Computed properties of KBi2TaO6 (P4mm)

KBi2TaO6 was modelled from KSc2TaO6 (P4mm; itself made from KLaAlTaO6 by substitution) by replacing Sc by Bi.

Method
VASP relaxed the cell in PBE, with PBE PAW potentials (O, K_sv, Ta_pv, Bi_d), a 520 eV cutoff, Gaussian smearing of 0.1 eV. That geometry also served for the hybrid HSEsol (our DFT code). A copy was also relaxed with the machine-learned potential MACE-MPA-0.

Computing times, on virtual CPUs of a shared Intel Xeon (Granite Rapids) server
Method | k-points | One run
PBE (VASP) | 7×7×4 | not given
r2SCAN (our DFT code) | 7×7×4 | 42 s on 1 CPU
HSEsol (our DFT code) | 4×4×2 | 2.4 min on 2 CPUs
MACE-MPA-0 | n/a | under 1 s on 1 CPU
One run is the wall time to compute the 10-atom cell from scratch, at fixed geometry with those k-points, plus any analysis of its bands, orbitals and charges, which differs between methods.

A machine-learned potential finds that this structure, once disturbed, distorts and gains at least 93 meV per atom. Spin-orbit coupling is left out of the properties listed below, though the crystal holds Bi.

Structure
data_KBi2TaO6
_symmetry_space_group_name_H-M 'P4mm'
_symmetry_Int_Tables_number 99
_cell_length_a 4.016
_cell_length_b 4.016
_cell_length_c 9.466
_cell_angle_alpha 90
_cell_angle_beta 90
_cell_angle_gamma 90
loop_
_atom_site_label
_atom_site_fract_x
_atom_site_fract_y
_atom_site_fract_z
O1 0 0.5 0.9872
O2 0 0 0.2025
O3 0 0.5 0.5784
O4 0 0 0.7811
K1 0.5 0.5 0.1929
Bi1 0 0 0.4719
Bi2 0.5 0.5 0.7287
Ta1 0 0 0.9914

Stability
At 0 K, MACE-MPA-0 finds it unstable, with imaginary vibration at the zone centre (down to 150i cm⁻¹).

Properties
Property | Method and value
Band gap (eV) | PBE gives 1.70, HSEsol gives 2.67
Formation energy (eV/atom) | PBE gives −1.808, MACE-MPA-0 gives −1.965
Volume per atom (Å³) | PBE gives 15.27, MACE-MPA-0 gives 15.60
Harmonic-mean electron mass (m_e) | PBE gives 0.430

In PBE the gap is indirect; the valence edge is mainly O p; the conduction edge is mainly Bi p. RPBE in our DFT code has no result, as its relaxation didn't settle in 14 steps.